Relaxed structures: SnPtS2Se2

In SnPtS2Se2, one Se atom in 8 (site 1 of 2) was replaced by P or Bi. All runs used one cell of 24 atoms, in which the atoms and the lattice relaxed.

SnPtS2Se2 (P3m1), relaxed in rev-vdW-DF2 (VASP):
{"group": "P3m1", "cell": {"a": 3.703, "c": 11.34}, "sites": [["Pt", "1b", "1/3", "2/3", 0.8708], ["S", "1a", 0, 0, 0.9737], ["S", "1c", "2/3", "1/3", 0.7687], ["Se", "1a", 0, 0, 0.5244], ["Se", "1b", "1/3", "2/3", 0.2337], ["Sn", "1c", "2/3", "1/3", 0.3787]]}

P substituting for Se (site 1 of 2) in SnPtS2Se2 (P3m1), 1 in 8, spin-polarized, relaxed in rev-vdW-DF2 (VASP):
{"group": "P3m1", "cell": {"a": 7.346, "c": 11.507}, "sites": [["P", "1a", 0, 0, 0.2386], ["Pt", "1a", 0, 0, 0.8717], ["Pt", "3d", 0.0001, 0.5, 0.8724], ["S", "1b", "1/3", "2/3", 0.7707], ["S", "1c", "2/3", "1/3", 0.9751], ["S", "3d", 0.1663, 0.3326, 0.9749], ["S", "3d", 0.3337, 0.1669, 0.77], ["Se", "1c", "2/3", "1/3", 0.5154], ["Se", "3d", 0.0019, 0.5009, 0.2311], ["Se", "3d", 0.1695, 0.339, 0.5263], ["Sn", "1b", "1/3", "2/3", 0.3775], ["Sn", "3d", 0.3242, 0.1621, 0.3758]]}

Bi substituting for Se (site 1 of 2) in SnPtS2Se2 (P3m1), 1 in 8, relaxed in rev-vdW-DF2 (VASP):
{"group": "P3m1", "cell": {"a": 7.361, "c": 11.667}, "sites": [["Bi", "1a", 0, 0, 0.1999], ["Pt", "1a", 0, 0, 0.8668], ["Pt", "3d", 0.5005, 0.001, 0.8687], ["S", "1b", "1/3", "2/3", 0.7689], ["S", "1c", "2/3", "1/3", 0.9707], ["S", "3d", 0.1662, 0.3325, 0.9696], ["S", "3d", 0.3339, 0.167, 0.7674], ["Se", "1c", "2/3", "1/3", 0.5286], ["Se", "3d", 0.1738, 0.3476, 0.5303], ["Se", "3d", 0.503, 0.006, 0.236], ["Sn", "1b", "1/3", "2/3", 0.3732], ["Sn", "3d", 0.3294, 0.1647, 0.3919]]}
